Relaxed structures: MnRh5Cu2

Biaxial strain was applied to MnRh5Cu2 in the (100) plane. Positive strain is tensile. Indices refer to the conventional cell of the ordered crystal (I4/mmm). On the tetragonal axes of the simpler crystal in which Mn and Rh aren't told apart, (100) is of the type {110}. The atoms and the rest of the lattice relaxed, so that the only stress is the imposed one.

MnRh5Cu2 (I4/mmm), spin-polarized, relaxed in HSE06:
{"group": "I4/mmm", "cell": {"a": 3.779, "c": 14.993}, "sites": [["Cu", "4e", 0, 0, 0.2504], ["Mn", "2a", 0, 0, 0], ["Rh", "2b", 0, 0, 0.5], ["Rh", "8g", 0, 0.5, 0.1267]]}

MnRh5Cu2 (I4/mmm), -0.8% biaxial strain in the (100) plane, spin-polarized, relaxed in r2SCAN:
{"group": "Immm", "cell": {"a": 3.769, "b": 3.833, "c": 14.542}, "sites": [["Cu", "4i", 0, 0, 0.2496], ["Mn", "2a", 0, 0, 0], ["Rh", "2c", 0, 0, 0.5], ["Rh", "4j", 0, 0.5, 0.1273], ["Rh", "4j", 0, 0.5, 0.3733]]}

MnRh5Cu2 (I4/mmm), -0.8% biaxial strain in the (100) plane, spin-polarized, relaxed in PBEsol:
{"group": "Immm", "cell": {"a": 3.735, "b": 3.794, "c": 14.324}, "sites": [["Cu", "4i", 0, 0, 0.2499], ["Mn", "2a", 0, 0, 0], ["Rh", "2c", 0, 0, 0.5], ["Rh", "4j", 0, 0.5, 0.1251], ["Rh", "4j", 0, 0.5, 0.3753]]}

MnRh5Cu2 (I4/mmm), -0.8% biaxial strain in the (100) plane, spin-polarized, relaxed in HSE06 (doubtful):
{"group": "Immm", "cell": {"a": 3.749, "b": 3.813, "c": 14.874}, "sites": [["Cu", "4i", 0, 0, 0.2504], ["Mn", "2a", 0, 0, 0], ["Rh", "2c", 0, 0, 0.5], ["Rh", "4j", 0, 0.5, 0.1269], ["Rh", "4j", 0, 0.5, 0.3732]]}

MnRh5Cu2 (I4/mmm), +0.8% biaxial strain in the (100) plane, spin-polarized, relaxed in r2SCAN:
{"group": "Immm", "cell": {"a": 3.765, "b": 3.829, "c": 14.777}, "sites": [["Cu", "4i", 0, 0, 0.2496], ["Mn", "2a", 0, 0, 0], ["Rh", "2c", 0, 0, 0.5], ["Rh", "4j", 0, 0.5, 0.127], ["Rh", "4j", 0, 0.5, 0.3736]]}

MnRh5Cu2 (I4/mmm), +0.8% biaxial strain in the (100) plane, spin-polarized, relaxed in PBEsol:
{"group": "Immm", "cell": {"a": 3.737, "b": 3.796, "c": 14.555}, "sites": [["Cu", "4i", 0, 0, 0.2499], ["Mn", "2a", 0, 0, 0], ["Rh", "2c", 0, 0, 0.5], ["Rh", "4j", 0, 0.5, 0.1246], ["Rh", "4j", 0, 0.5, 0.3759]]}

MnRh5Cu2 (I4/mmm), +0.8% biaxial strain in the (100) plane, spin-polarized, relaxed in HSE06:
{"group": "Immm", "cell": {"a": 3.745, "b": 3.81, "c": 15.114}, "sites": [["Cu", "4i", 0, 0, 0.2504], ["Mn", "2a", 0, 0, 0], ["Rh", "2c", 0, 0, 0.5], ["Rh", "4j", 0, 0.5, 0.1266], ["Rh", "4j", 0, 0.5, 0.3735]]}

MnRh5Cu2 (I4/mmm), +1.6% biaxial strain in the (100) plane, spin-polarized, relaxed in r2SCAN:
{"group": "Immm", "cell": {"a": 3.73, "b": 3.86, "c": 14.894}, "sites": [["Cu", "4i", 0, 0, 0.2496], ["Mn", "2a", 0, 0, 0], ["Rh", "2c", 0, 0, 0.5], ["Rh", "4j", 0, 0.5, 0.1271], ["Rh", "4j", 0, 0.5, 0.3741]]}

MnRh5Cu2 (I4/mmm), +1.6% biaxial strain in the (100) plane, spin-polarized, relaxed in PBEsol:
{"group": "Immm", "cell": {"a": 3.708, "b": 3.826, "c": 14.671}, "sites": [["Cu", "4i", 0, 0, 0.2498], ["Mn", "2a", 0, 0, 0], ["Rh", "2c", 0, 0, 0.5], ["Rh", "4j", 0, 0.5, 0.1246], ["Rh", "4j", 0, 0.5, 0.3763]]}

MnRh5Cu2 (I4/mmm), +1.6% biaxial strain in the (100) plane, spin-polarized, relaxed in HSE06:
{"group": "Immm", "cell": {"a": 3.712, "b": 3.84, "c": 15.234}, "sites": [["Cu", "4i", 0, 0, 0.2504], ["Mn", "2a", 0, 0, 0], ["Rh", "2c", 0, 0, 0.5], ["Rh", "4j", 0, 0.5, 0.1265], ["Rh", "4j", 0, 0.5, 0.3738]]}

MnRh5Cu2 (I4/mmm), +1.6% biaxial strain in the (100) plane, other dimensions held, spin-polarized, relaxed in r2SCAN:
{"group": "Immm", "cell": {"a": 3.799, "b": 3.86, "c": 14.894}, "sites": [["Cu", "4i", 0, 0, 0.2496], ["Mn", "2a", 0, 0, 0], ["Rh", "2c", 0, 0, 0.5], ["Rh", "4j", 0, 0.5, 0.1268], ["Rh", "4j", 0, 0.5, 0.3737]]}

MnRh5Cu2 (I4/mmm), +1.6% biaxial strain in the (100) plane, other dimensions held, spin-polarized, relaxed in PBEsol:
{"group": "Immm", "cell": {"a": 3.766, "b": 3.826, "c": 14.671}, "sites": [["Cu", "4i", 0, 0, 0.2498], ["Mn", "2a", 0, 0, 0], ["Rh", "2c", 0, 0, 0.5], ["Rh", "4j", 0, 0.5, 0.1243], ["Rh", "4j", 0, 0.5, 0.3762]]}

MnRh5Cu2 (I4/mmm), +1.6% biaxial strain in the (100) plane, other dimensions held, spin-polarized, relaxed in HSE06:
{"group": "Immm", "cell": {"a": 3.779, "b": 3.84, "c": 15.234}, "sites": [["Cu", "4i", 0, 0, 0.2504], ["Mn", "2a", 0, 0, 0], ["Rh", "2c", 0, 0, 0.5], ["Rh", "4j", 0, 0.5, 0.1263], ["Rh", "4j", 0, 0.5, 0.3738]]}
